Computed properties of Pt3Pd4Ge4 (P3m1)

Pt3Pd4Ge4 was built from Pt3Ni4Ge4 (P3m1; itself made from Ni7Ge4 by substitution) by replacing Ni by Pd.

VASP relaxed the cell in r2SCAN, with PBE PAW potentials (Ge_d, Pd, Pt), a 500 eV cutoff, Gaussian smearing of 0.1 eV. A copy was also relaxed with PBEsol (VASP) and the machine-learned potential PET-OMat-S.

Computing times, on virtual CPUs of a shared Intel Xeon server
Method | k-points | One run
r2SCAN (VASP) | 10×10×3 | not given
r2SCAN (GPAW) | 10×10×3 | 19 min on 8 CPUs
PBEsol (VASP) | 10×10×3 | not given
PET-OMat-S | n/a | under 1 s on 1 CPU
One run is the wall time to compute the 11-atom cell from scratch, at fixed geometry with those k-points, plus any analysis of its bands, orbitals and charges, which differs between methods.

A machine-learned potential finds that this structure, once disturbed, distorts and gains at least 6 meV per atom. The density of states is a broadened average over interpolated bands, and can be 20% or more from the value at the Fermi level itself.

The crystal is trigonal (P3m1). Its primitive cell in extended XYZ format, in Å:
11
Lattice="0 2.0011 -3.4659 0 2.0011 3.4659 13.2053 0 0" pbc="T T T"
Pd 1.625 0 0
Pd 8.539 0 0
Pd 6.937 2.001 -1.155
Pd 3.46 2.001 1.155
Ge 2.578 2.001 -1.155
Ge 9.535 2.001 -1.155
Ge 12.973 2.001 1.155
Ge 6.024 2.001 1.155
Pt 5.13 0 0
Pt 12.065 0 0
Pt 10.367 2.001 1.155

Property | Method and value
Formation energy (eV/atom) | r2SCAN gives −0.370, PBEsol gives −0.381, PET-OMat-S gives −0.367
Volume per atom (Å³) | r2SCAN gives 16.65, PBEsol gives 16.19, PET-OMat-S gives 16.95
Density of states within 0.4 eV of E_F (states/eV per atom) | r2SCAN gives 0.28, PBEsol gives 0.32

It has no band gap in r2SCAN.

At 0 K, PET-OMat-S finds a vibration that is very soft or unstable.